Relaxed structures: NiAg2Cu4

Films of NiAg2Cu4 with (11-20) faces were cut to different thicknesses. Each has the bulk's composition, and bare surfaces. The in-plane lattice was held at the bulk's, and all atoms relaxed.

NiAg2Cu4 (R3m), relaxed in r2SCAN:
{"group": "R3m", "cell": {"a": 2.666, "c": 44.672}, "sites": [["Ag", "3a", 0, 0, 0.7197], ["Ag", "3a", 0, 0, 0.996], ["Cu", "3a", 0, 0, 0.1456], ["Cu", "3a", 0, 0, 0.2787], ["Cu", "3a", 0, 0, 0.5677], ["Cu", "3a", 0, 0, 0.8566], ["Ni", "3a", 0, 0, 0.4358]]}

NiAg2Cu4 (R3m), relaxed in PBEsol:
{"group": "R3m", "cell": {"a": 2.65, "c": 44.368}, "sites": [["Ag", "3a", 0, 0, 0.7193], ["Ag", "3a", 0, 0, 0.9963], ["Cu", "3a", 0, 0, 0.1453], ["Cu", "3a", 0, 0, 0.2792], ["Cu", "3a", 0, 0, 0.568], ["Cu", "3a", 0, 0, 0.8566], ["Ni", "3a", 0, 0, 0.4353]]}

The (11-20) surface of NiAg2Cu4 (R3m), 4.0 Å film, spin-polarized, relaxed in r2SCAN:
21
Lattice="14.9706 -0.0003 0 -0.4747 4.5933 0 0 0 15.6493" pbc="T T F"
Ag -0.026 2.226 6.321
Ag 12.213 3.716 6.33
Cu 2.273 0.841 6.648
Ni 10.417 0.482 6.716
Cu 8.299 1.696 6.655
Cu 6.119 2.936 6.653
Cu 3.953 4.184 6.656
Cu 6.365 0.641 7.825
Ag 12.622 1.464 7.825
Cu 4.19 1.893 7.825
Ni 10.193 2.768 7.825
Cu 2.008 3.14 7.825
Cu 8.051 3.967 7.825
Ag -0.41 4.489 7.825
Ni 10.417 0.482 8.934
Cu 2.273 0.841 9.001
Cu 8.299 1.696 8.994
Cu 6.119 2.936 8.996
Cu 3.953 4.184 8.993
Ag -0.026 2.226 9.328
Ag 12.213 3.716 9.32

The (11-20) surface of NiAg2Cu4 (R3m), 4.0 Å film, spin-polarized, relaxed in PBEsol:
21
Lattice="14.8685 -0.0017 0 -0.4719 4.5661 0 0 0 15.6493" pbc="T T F"
Ag -0.053 2.224 6.347
Ag 12.151 3.699 6.354
Cu 2.239 0.847 6.648
Ni 10.36 0.462 6.725
Cu 8.257 1.678 6.658
Cu 6.078 2.912 6.654
Cu 3.918 4.161 6.657
Cu 6.325 0.633 7.825
Ag 12.526 1.455 7.825
Cu 4.153 1.882 7.825
Ni 10.149 2.739 7.825
Cu 1.976 3.132 7.825
Cu 8.007 3.929 7.825
Ag -0.412 4.478 7.825
Ni 10.36 0.462 8.924
Cu 2.239 0.847 9.001
Cu 8.257 1.678 8.992
Cu 6.078 2.912 8.995
Cu 3.918 4.161 8.992
Ag -0.053 2.224 9.302
Ag 12.151 3.699 9.295

The (11-20) surface of NiAg2Cu4 (R3m), 5.3 Å film, spin-polarized, relaxed in r2SCAN:
28
Lattice="14.9706 -0.0003 0 -0.4747 4.5933 0 0 0 16.9739" pbc="T T F"
Ag 0.008 2.204 6.231
Ag 12.176 3.764 6.25
Cu 2.286 0.825 6.724
Ni 10.409 0.504 6.829
Cu 8.305 1.714 6.773
Cu 6.115 2.92 6.764
Cu 3.943 4.155 6.755
Ag 12.614 1.513 7.675
Ag -0.399 4.469 7.664
Cu 6.36 0.623 7.77
Cu 4.179 1.866 7.79
Ni 10.223 2.799 7.83
Cu 1.989 3.113 7.776
Cu 8.055 3.98 7.778
Ni 10.46 0.502 9.144
Cu 2.226 0.816 9.198
Cu 8.293 1.683 9.196
Cu 6.123 2.919 9.204
Cu 3.942 4.162 9.184
Ag -0.161 2.173 9.31
Ag 12.376 3.809 9.299
Ni 10.171 2.8 10.145
Cu 6.352 0.623 10.21
Cu 4.18 1.859 10.219
Cu 8.068 4.011 10.201
Cu 2.049 3.122 10.25
Ag 12.414 1.467 10.724
Ag -0.229 4.501 10.743

The (11-20) surface of NiAg2Cu4 (R3m), 5.3 Å film, spin-polarized, relaxed in PBEsol:
28
Lattice="14.8685 -0.0017 0 -0.4719 4.5661 0 0 0 16.9739" pbc="T T F"
Ag -0.026 2.206 6.274
Ag 12.116 3.718 6.288
Cu 2.256 0.841 6.72
Ni 10.352 0.476 6.832
Cu 8.262 1.695 6.759
Cu 6.077 2.905 6.765
Cu 3.91 4.141 6.754
Ag 12.519 1.477 7.705
Ag -0.396 4.464 7.687
Cu 6.32 0.621 7.775
Cu 4.146 1.865 7.795
Ni 10.164 2.763 7.816
Cu 1.961 3.114 7.78
Cu 8.012 3.949 7.797
Ni 10.4 0.48 9.158
Cu 2.197 0.831 9.194
Cu 8.248 1.666 9.177
Cu 6.084 2.904 9.199
Cu 3.91 4.148 9.179
Ag -0.16 2.18 9.287
Ag 12.283 3.76 9.268
Ni 10.116 2.76 10.142
Cu 6.313 0.622 10.208
Cu 4.145 1.858 10.22
Cu 8.026 3.978 10.215
Cu 2.02 3.124 10.254
Ag 12.352 1.435 10.686
Ag -0.262 4.489 10.699

The (11-20) surface of NiAg2Cu4 (R3m), 6.6 Å film, spin-polarized, relaxed in r2SCAN:
35
Lattice="14.9706 -0.0003 0 -0.4747 4.5933 0 0 0 18.2985" pbc="T T F"
Ag 0.08 2.231 6.18
Ag 12.086 3.714 6.199
Cu 2.323 0.855 6.728
Cu 8.282 1.713 6.765
Cu 6.115 2.933 6.764
Cu 3.97 4.18 6.762
Ni 10.371 0.474 6.851
Ag 12.628 1.481 7.613
Ag -0.41 4.48 7.606
Cu 2.024 3.148 7.839
Cu 6.362 0.643 7.874
Cu 4.192 1.886 7.871
Ni 10.192 2.756 7.882
Cu 8.034 3.971 7.883
Ni 10.455 0.457 9.149
Cu 2.239 0.83 9.149
Cu 8.319 1.686 9.149
Ag -0.083 2.203 9.149
Cu 6.116 2.928 9.149
Ag 12.295 3.759 9.149
Cu 3.938 4.181 9.149
Cu 6.362 0.643 10.425
Cu 4.192 1.886 10.428
Ni 10.192 2.756 10.417
Cu 8.034 3.971 10.416
Cu 2.024 3.148 10.459
Ag 12.628 1.481 10.685
Ag -0.41 4.48 10.693
Ni 10.371 0.474 11.447
Cu 8.282 1.713 11.534
Cu 6.115 2.933 11.535
Cu 3.97 4.18 11.537
Cu 2.323 0.855 11.571
Ag 0.08 2.231 12.119
Ag 12.086 3.714 12.099

The (11-20) surface of NiAg2Cu4 (R3m), 6.6 Å film, spin-polarized, relaxed in PBEsol:
35
Lattice="14.8685 -0.0017 0 -0.4719 4.5661 0 0 0 18.2985" pbc="T T F"
Ag 0.024 2.23 6.229
Ag 12.04 3.681 6.245
Cu 2.286 0.87 6.73
Cu 8.245 1.689 6.767
Cu 6.08 2.915 6.77
Cu 3.935 4.164 6.766
Ni 10.318 0.448 6.858
Ag 12.524 1.453 7.644
Ag -0.41 4.474 7.635
Cu 1.991 3.144 7.84
Cu 6.324 0.637 7.877
Cu 4.157 1.882 7.875
Ni 10.141 2.723 7.885
Cu 8.001 3.938 7.887
Ni 10.399 0.444 9.149
Cu 2.206 0.839 9.149
Cu 8.272 1.663 9.149
Ag -0.098 2.207 9.149
Cu 6.08 2.911 9.149
Ag 12.22 3.724 9.149
Cu 3.904 4.164 9.149
Cu 6.324 0.637 10.422
Cu 4.157 1.882 10.423
Ni 10.141 2.723 10.414
Cu 8.001 3.938 10.412
Cu 1.991 3.144 10.459
Ag 12.524 1.453 10.654
Ag -0.41 4.474 10.663
Ni 10.318 0.448 11.441
Cu 8.245 1.689 11.531
Cu 6.08 2.915 11.529
Cu 3.935 4.164 11.533
Cu 2.286 0.87 11.569
Ag 0.024 2.23 12.07
Ag 12.04 3.681 12.054
